RbZnInAs2 (C2/m)

The starting structure is a calculated one from the Alexandria database (agm004996400).

How was it computed?
Our DFT code relaxed the cell in HSE06, with our DFT code's soft PAW datasets, plane waves to 420 eV, Gaussian smearing of 0.02 eV. That geometry also served for r2SCAN+D4+SOC (our DFT code). A copy was also relaxed with r2SCAN (our DFT code).

Computing times, on virtual CPUs of a shared AMD EPYC server
Method | k-points | One run
HSE06 (our DFT code) | 6×6×3 | 2.6 min on 6 CPUs
HSE06 (VASP) | 4×4×2 | not given
r2SCAN (our DFT code) | 6×6×3 | 1.9 min on 1 CPU
r2SCAN+D4+SOC (our DFT code) | 6×6×3 | 97 s on 2 CPUs
HISS (our DFT code) | 4×4×2 | 66 s on 2 CPUs
One run is the wall time to compute the 10-atom cell from scratch, at fixed geometry with those k-points, plus any analysis of its bands, orbitals and charges, which differs between methods. Semilocal runs correct the energies, forces and stresses of HSE06 (VASP) and HISS (our DFT code) for a coarse k-mesh, and a single run's time leaves them out.

Where are the atoms?
The crystal is monoclinic (C2/m). Its primitive cell in POSCAR format:
RbZnInAs2
1.0
6.9361 -2.1568 0.0215
6.9361 2.1568 0.0215
-1.4997 0 9.8959
Zn As Rb In
2 4 2 2
Direct
0.1761 0.1761 0.5732
0.8239 0.8239 0.4268
0.1245 0.1245 0.8085
0.8755 0.8755 0.1915
0.3644 0.3644 0.5583
0.6356 0.6356 0.4417
0.1604 0.1604 0.1657
0.8396 0.8396 0.8343
0.4543 0.4543 0.3157
0.5457 0.5457 0.6843

What is known of its stability?
At 0 K, PBEsol in our DFT code finds a vibration that is very soft or unstable.

What does the calculation predict?
Band gap (eV): HSE06 gives 1.01, r2SCAN gives 0.77, r2SCAN+D4+SOC gives 0.73
Formation energy (eV/atom): HSE06 gives −0.440, r2SCAN gives −0.479
Volume per atom (Å³): HSE06 gives 29.62, r2SCAN gives 29.24
Harmonic-mean electron mass (m_e): r2SCAN gives 0.134, r2SCAN+D4+SOC gives 0.130

In HSE06 the gap is nearly direct; the valence edge is mainly As p; the conduction edge is mainly As s and In s. Local-orbital optB88-vdW in the program CP2K disagrees on the band gap, giving 0.28 eV. SG4 typically makes a semiconductor's gap 1.2 eV too narrow. SG4 in the program VASP disagrees on the band gap, giving 0.37 eV.